Relaxed structures: RhZn2Ga

Films of RhZn2Ga with (010) faces were cut to different thicknesses. Each has the bulk's composition, and bare surfaces. Indices refer to the conventional cell of the ordered crystal (P21/m). The in-plane lattice was held at the bulk's, and all atoms relaxed.

The (010) surface of RhZn2Ga (P21/m), 4.1 Å film, relaxed in r2SCAN (VASP):
8
Lattice="5.3052 0.0074 0 -0.902 5.1222 0 0 0 15.0631" pbc="T T F"
Zn 1.817 2.441 6.298
Zn 1.14 4.884 6.361
Ga 4.36 1.622 6.501
Rh 3.64 4.133 6.868
Rh 0.763 0.997 8.196
Ga 0.044 3.507 8.562
Zn 3.263 0.246 8.702
Zn 2.586 2.689 8.766

The (010) surface of RhZn2Ga (P21/m), 4.1 Å film, relaxed in PBEsol (VASP):
8
Lattice="5.2753 0.0022 0 -0.9019 5.0902 0 0 0 15.0631" pbc="T T F"
Zn 1.797 2.419 6.308
Zn 1.106 4.839 6.376
Ga 4.341 1.615 6.481
Rh 3.634 4.107 6.846
Rh 0.739 0.985 8.217
Ga 0.032 3.478 8.582
Zn 3.267 0.254 8.688
Zn 2.576 2.674 8.756

The (010) surface of RhZn2Ga (P21/m), 6.2 Å film, relaxed in r2SCAN (VASP):
12
Lattice="5.3052 0.0074 0 -0.902 5.1222 0 0 0 17.1262" pbc="T T F"
Zn 1.947 2.282 6.136
Ga 4.64 1.617 6.45
Zn 1.039 4.73 6.486
Rh 3.679 4.119 6.643
Zn 3.445 0.318 8.563
Rh 0.78 0.891 8.563
Zn 2.482 2.821 8.563
Ga -0.216 3.365 8.563
Rh 3.679 4.119 10.483
Zn 1.039 4.73 10.641
Ga 4.64 1.617 10.677
Zn 1.947 2.282 10.99

The (010) surface of RhZn2Ga (P21/m), 6.2 Å film, relaxed in PBEsol (VASP):
12
Lattice="5.2753 0.0022 0 -0.9019 5.0902 0 0 0 17.1262" pbc="T T F"
Zn 1.924 2.264 6.15
Ga 4.593 1.606 6.451
Zn 1.033 4.706 6.48
Rh 3.666 4.096 6.655
Zn 3.409 0.305 8.563
Rh 0.762 0.875 8.563
Zn 2.485 2.785 8.563
Ga -0.184 3.343 8.563
Rh 3.666 4.096 10.471
Zn 1.033 4.706 10.647
Ga 4.593 1.606 10.675
Zn 1.924 2.264 10.976

The (010) surface of RhZn2Ga (P21/m), 8.3 Å film, relaxed in r2SCAN (VASP):
16
Lattice="5.3052 0.0074 0 -0.902 5.1222 0 0 0 19.1894" pbc="T T F"
Zn 1.946 2.294 6.214
Ga 4.563 1.792 6.395
Zn 0.968 4.743 6.475
Rh 3.569 4.285 6.647
Rh 0.734 1.028 8.445
Zn 3.404 0.54 8.615
Zn 2.285 3.156 8.564
Ga -0.398 3.49 8.572
Ga 4.801 1.64 10.618
Zn 2.118 1.973 10.626
Zn 0.999 4.589 10.574
Rh 3.669 4.101 10.744
Rh 0.834 0.844 12.543
Zn 3.435 0.386 12.714
Ga -0.16 3.338 12.794
Zn 2.457 2.836 12.975

The (010) surface of RhZn2Ga (P21/m), 8.3 Å film, relaxed in PBEsol (VASP):
16
Lattice="5.2753 0.0022 0 -0.9019 5.0902 0 0 0 19.1894" pbc="T T F"
Zn 1.937 2.279 6.22
Ga 4.542 1.782 6.399
Zn 0.959 4.716 6.477
Rh 3.559 4.264 6.656
Rh 0.727 1.01 8.461
Zn 3.376 0.542 8.607
Zn 2.288 3.127 8.563
Ga -0.378 3.464 8.574
Ga 4.752 1.629 10.615
Zn 2.086 1.965 10.626
Zn 0.997 4.551 10.582
Rh 3.647 4.082 10.728
Rh 0.815 0.828 12.533
Zn 3.415 0.377 12.712
Ga -0.168 3.31 12.79
Zn 2.436 2.813 12.969
